Trigonal CaCsSCl from first principles

CaCsSCl was built from CaTlSCl (R3m) by replacing Tl by Cs.

How was it computed?
r2SCAN+rVV10: meta-GGA DFT (our DFT code), gave the structure
HSE06: hybrid DFT (our DFT code), at the r2SCAN+rVV10 geometry
rVV10: plane-wave DFT (our DFT code), relaxed for itself

Computing times, on virtual CPUs of a shared AMD EPYC server
Method | k-points | One run
r2SCAN+rVV10 (our DFT code) | 8×8×8 | 51 s on 1 CPU
r2SCAN+rVV10 (VASP) | 8×8×8 | not given
rVV10 (our DFT code) | 8×8×8 | 31 s on 1 CPU
r2SCAN+rVV10+SOC (our DFT code) | 8×8×8 | 72 s on 1 CPU
HSE06 (our DFT code) | 5×5×5 | 44 s on 1 CPU
DD-PBE0 (our DFT code) | 5×5×5 | 50 s on 1 CPU
RPA@r2SCAN (VASP) | n/a | not given
HSE06+BSE (VASP) | 7×7×7 | not given
One run is the wall time to compute the 4-atom cell from scratch, at fixed geometry with those k-points, plus any analysis of its bands, orbitals and charges, which differs between methods. One run of DD-PBE0 (our DFT code) leaves out the run for its permittivity. The time of a method with +BSE in its name includes its semilocal bands and screening, but not the run whose gap it borrows. The RPA's time for a cell covers about twenty starts of its program, on the primitive cell and several k-meshes, which count as one run.

The formation energy's elemental references include the S8 molecule.

Where are the atoms?
{"space_group": "R3m (No. 160, hexagonal axes)", "abc_angstrom": [4.188, 4.188, 23.908], "angles": [90, 90, 120], "sites": [["S", "3a", 0, 0, 0.4179], ["Cl", "3a", 0, 0, 0.2116], ["Ca", "3a", 0, 0, 0.8057], ["Cs", "3a", 0, 0, 0.9862]]}

What does the calculation predict?
Property | Method and value
Band gap (eV) | r2SCAN+rVV10 gives 3.56, HSE06 gives 4.17, rVV10 gives 2.86
Formation energy (eV/atom) | r2SCAN+rVV10 gives −2.265, rVV10 gives −2.125
Volume per atom (Å³) | r2SCAN+rVV10 gives 30.26, rVV10 gives 30.62
Bulk modulus (GPa) | rVV10 gives 31
Harmonic-mean electron mass (m_e) | rVV10 gives 0.384
Shear modulus (GPa) | rVV10 gives 15

In r2SCAN+rVV10 the gap is nearly direct; the valence edge is mainly S p; the conduction edge is mainly Cs d and Ca d. LDA in the program GPAW disagrees on the harmonic-mean electron mass, giving 0.582 m_e. Local-orbital LDA in the program SIESTA disagrees on the harmonic-mean electron mass, giving 0.559 m_e. Excitons were added by the Bethe-Salpeter equation (HSE06+BSE, in VASP), on r2SCAN bands moved rigidly to the gap of HSE06. In tests, such excitons' binding energies lay 10 to 90% above those of published calculations. The ions are held still. In a polar crystal their screening weakens the real binding, at times severalfold if it is well under 1 eV. The equation's k-mesh and limited bands can put its refractive index 5% off, or 10% near the absorption edge. HSE06's gap is often 1 to 3 eV too narrow in a wide-gap crystal, and about 1 eV in a thin film, which puts the excitons too low by as much, and an index up to 15% too high. In HSE06+BSE, the lowest direct exciton's binding energy is 0.77 eV, the lowest bright exciton's energy is 3.54 eV and the mean refractive index at 589 nm is 2.04. The binding energy counts from the smallest direct gap, and that exciton is dark or weak. The cohesive energies that follow leave out zero-point motion and spin-orbit coupling. Auxiliary-field quantum Monte Carlo (AFQMC, in our DFT code with VASP) gives a cohesive energy of 3.94 ± 0.05 eV/atom at the r2SCAN+rVV10 geometry, while PBEsol gives 3.92, r2SCAN gives 3.94, Hartree-Fock gives 2.83 and the RPA on Hartree-Fock's orbitals gives 3.76.

What is known of its stability?
At 0 K, r2SCAN+rVV10 finds no imaginary vibration at the zone centre. The RPA's numerical error is about 5 meV per atom in a crystal with a clear gap and 15 in one without, or at times three times that, so it doesn't resolve smaller differences. In RPA@r2SCAN (VASP), at the r2SCAN+rVV10 geometry, this crystal's formation energy from the elements is −2.221 eV/atom.